Crystal record: BaLaN (P4/nmm)

This crystal was modelled from BaLaO (P4/nmm) by replacing O by N.

Structure relaxed by r2SCAN in the program VASP. Relaxed separately: PBEsol (VASP) and the machine-learned potential MACE-MPA-0.

Computing times, on virtual CPUs of a shared Intel Xeon server
Method | k-points | One run
r2SCAN (VASP) | 10×10×3 | 3.8 min on 2 CPUs
PBEsol (VASP) | 10×10×3 | 3.5 min on 1 CPU
MS-B86bl (VASP) | 10×10×3 | 7.5 min on 1 CPU
r2SCAN+rVV10 (VASP) | 10×10×3 | 16 min on 1 CPU
HSE06 (VASP) | 10×10×4 | 24 min on 16 CPUs
MACE-MPA-0 | n/a | under 1 s on 1 CPU
One run is the wall time to compute the 6-atom cell from scratch, at fixed geometry with those k-points, plus any analysis of its bands, orbitals and charges, which differs between methods. HSE06 (VASP) takes its exact exchange from every second k-point along each axis.

The cell's proportions changed by 55% as it relaxed.

The crystal is tetragonal (P4/nmm). Its primitive cell in extended XYZ format, in Å:
6
Lattice="4.6218 0 0 0 4.6218 0 0 0 9.0481" pbc="T T T"
N 0 0 0
N 2.311 2.311 0
Ba 2.311 0 3.012
Ba 0 2.311 6.036
La 2.311 0 8.215
La 0 2.311 0.833

At 0 K, MACE-MPA-0 finds it unstable against strain.

Method | Formation energy (eV/atom) | Volume per atom (Å³)
r2SCAN | −0.908 | 32.21
PBEsol | −0.815 | 30.17
MACE-MPA-0 | −0.761 | 34.59

It has no band gap in r2SCAN. It has none in HSE06 either. r2SCAN in the program GPAW has no result, as it didn't converge within the allowed steps.